Relaxed structures: SnO2

The amount of Au in SnO2 was varied, by putting it in place of one Sn atom in cells of 24 and 12 atoms. In each cell the atoms and the lattice relaxed.

SnO2 (P42/mnm), relaxed in vdW-DF3-opt2 (Quantum ESPRESSO):
{"group": "P4_2/mnm", "cell": {"a": 4.791, "c": 3.235}, "sites": [["O", "4f", 0.1938, 0.8062, 0.5], ["Sn", "2a", 0, 0, 0]]}

SnO2 (P42/mnm), relaxed in optB88-vdW (SIESTA):
{"group": "P4_2/mnm", "cell": {"a": 4.853, "c": 3.3}, "sites": [["O", "4f", 0.1927, 0.8073, 0.5], ["Sn", "2a", 0, 0, 0]]}

Au substituting for Sn in SnO2 (P42/mnm), 12.5% Au, spin-polarized, relaxed in r2SCAN (VASP):
{"group": "Immm", "cell": {"a": 6.753, "b": 6.814, "c": 12.771}, "sites": [["Au", "2a", 0, 0, 0], ["O", "4g", 0, 0.3157, 0], ["O", "4h", 0, 0.3056, 0.5], ["O", "8l", 0, 0.3069, 0.2515], ["O", "8m", 0.191, 0, 0.1239], ["O", "8m", 0.1931, 0, 0.3741], ["Sn", "2c", 0, 0, 0.5], ["Sn", "4i", 0, 0, 0.2504], ["Sn", "4j", 0, 0.5, 0.1256], ["Sn", "4j", 0, 0.5, 0.3764]]}

Au substituting for Sn in SnO2 (P42/mnm), 12.5% Au, spin-polarized, relaxed in PBEsol (VASP):
{"group": "Immm", "cell": {"a": 6.762, "b": 6.817, "c": 12.803}, "sites": [["Au", "2a", 0, 0, 0], ["O", "4g", 0, 0.3144, 0], ["O", "4h", 0, 0.3058, 0.5], ["O", "8l", 0, 0.3074, 0.2515], ["O", "8m", 0.1898, 0, 0.123], ["O", "8m", 0.1928, 0, 0.374], ["Sn", "2c", 0, 0, 0.5], ["Sn", "4i", 0, 0, 0.2503], ["Sn", "4j", 0, 0.5, 0.1255], ["Sn", "4j", 0, 0.5, 0.3765]]}

Au substituting for Sn in SnO2 (P42/mnm), 12.5% Au, spin-polarized, relaxed in optB88-vdW (SIESTA):
{"group": "Immm", "cell": {"a": 6.882, "b": 6.925, "c": 13.139}, "sites": [["Au", "2a", 0, 0, 0], ["O", "4g", 0, 0.3148, 0], ["O", "4h", 0, 0.3068, 0.5], ["O", "8l", 0, 0.3083, 0.2514], ["O", "8m", 0.1896, 0, 0.1238], ["O", "8m", 0.192, 0, 0.3742], ["Sn", "2c", 0, 0, 0.5], ["Sn", "4i", 0, 0, 0.2504], ["Sn", "4j", 0, 0.5, 0.1255], ["Sn", "4j", 0, 0.5, 0.3764]]}

Au substituting for Sn in SnO2 (P42/mnm), 25% Au, relaxed in r2SCAN (VASP) (doubtful):
{"group": "Immm", "cell": {"a": 6.391, "b": 6.745, "c": 6.841}, "sites": [["Au", "2a", 0, 0, 0], ["O", "4i", 0, 0, 0.3147], ["O", "4j", 0, 0.5, 0.1945], ["O", "8n", 0.248, 0.1911, 0], ["Sn", "2b", 0, 0.5, 0.5], ["Sn", "4f", 0.2466, 0.5, 0]]}

Au substituting for Sn in SnO2 (P42/mnm), 25% Au, relaxed in PBEsol (VASP):
{"group": "Immm", "cell": {"a": 6.403, "b": 6.746, "c": 6.835}, "sites": [["Au", "2a", 0, 0, 0], ["O", "4i", 0, 0, 0.3132], ["O", "4j", 0, 0.5, 0.1943], ["O", "8n", 0.2466, 0.1901, 0], ["Sn", "2b", 0, 0.5, 0.5], ["Sn", "4f", 0.2467, 0.5, 0]]}

Au substituting for Sn in SnO2 (P42/mnm), 25% Au, relaxed in vdW-DF3-opt2 (Quantum ESPRESSO):
{"group": "Immm", "cell": {"a": 6.448, "b": 6.782, "c": 6.862}, "sites": [["Au", "2a", 0, 0, 0], ["O", "4i", 0, 0, 0.3135], ["O", "4j", 0, 0.5, 0.1941], ["O", "8n", 0.2481, 0.1908, 0], ["Sn", "2b", 0, 0.5, 0.5], ["Sn", "4f", 0.2467, 0.5, 0]]}

Au substituting for Sn in SnO2 (P42/mnm), 25% Au, relaxed in LDA (GPAW):
{"group": "Immm", "cell": {"a": 6.385, "b": 6.662, "c": 6.709}, "sites": [["Au", "2a", 0, 0, 0], ["O", "4i", 0, 0, 0.3128], ["O", "4j", 0, 0.5, 0.1937], ["O", "8n", 0.2484, 0.3074, 0.5], ["Sn", "2b", 0, 0.5, 0.5], ["Sn", "4f", 0.2466, 0.5, 0]]}

Au substituting for Sn in SnO2 (P42/mnm), 25% Au, relaxed in optB88-vdW (SIESTA):
{"group": "Immm", "cell": {"a": 6.573, "b": 6.871, "c": 6.935}, "sites": [["Au", "2a", 0, 0, 0], ["O", "4i", 0, 0, 0.3137], ["O", "4j", 0, 0.5, 0.1933], ["O", "8n", 0.248, 0.1899, 0], ["Sn", "2b", 0, 0.5, 0.5], ["Sn", "4f", 0.2467, 0.5, 0]]}
